Computed properties of Co3P4 (Immm)

Co3P4 was modelled from Mn3B4 (Immm) by replacing B by P, then replacing Mn by Co.

How was it computed?
VASP relaxed the cell in PBEsol, with PBE PAW potentials (P, Co), a 500 eV cutoff, Gaussian smearing of 0.1 eV. That geometry also served for TASK (VASP).

Computing times, on virtual CPUs of a shared Intel Xeon server
Method | k-points | One run
PBEsol (VASP) | 13×13×13 | not given
r2SCAN (Quantum ESPRESSO) | 13×13×13 | 10 min on 16 CPUs
TASK (VASP) | 13×13×13 | not given
PBEsol+DMFT (w2dynamics) | 14×14×14 | not given
One run is the wall time to compute the 7-atom cell from scratch, at fixed geometry with those k-points, plus any analysis of its bands, orbitals and charges, which differs between methods. DMFT's k-points and times are for primitive cells, which can have fewer atoms, and one run covers its bands and all the iterations of its loop.

The cell's proportions changed by 33% as it relaxed. A machine-learned potential finds that this structure, once disturbed, distorts and gains at least 178 meV per atom. The properties listed below are for a state with no moment on Co. The formation energy's elemental references include orthorhombic P. TASK is a meta-GGA for band gaps, whose exchange depends strongly on the kinetic energy density, with LDA correlation. The density of states is a broadened average over interpolated bands, and can be 20% or more from the value at the Fermi level itself.

Where are the atoms?
The crystal is orthorhombic (Immm). Its primitive cell in extended XYZ format, in Å:
7
Lattice="-3.2838 0 0 0 2.5251 0 1.6419 -1.2626 -10.5759" pbc="T T T"
P -1.642 1.263 -1.211
P 0 0 -9.365
P 0 1.263 -3.691
P -1.642 0 -6.885
Co 0 0 0
Co 0 1.263 -6.039
Co -1.642 0 -4.537

What does the calculation predict?
Method | Formation energy (eV/atom) | Volume per atom (Å³) | Density of states at E_F (states/eV per atom)
PBEsol | −0.205 | 12.53 | 0.69
TASK | n/a | n/a | 0.59

It has no band gap in PBEsol, and the states at the Fermi level are mainly Co d. The machine-learned potential SevenNet-0 has no result, as it relaxes the crystal to another structure. Dynamical mean-field theory (PBEsol+DMFT in w2dynamics; U = 7.3 eV and J = 0.88 eV on Co d; a static U of 2 eV on P p) describes the paramagnet at 600 K. Such results depend on U and J, and some true Mott insulators stay metals. The paramagnet is a Fermi liquid. It has a mass enhancement of 1.3 and no large unscreened d moment.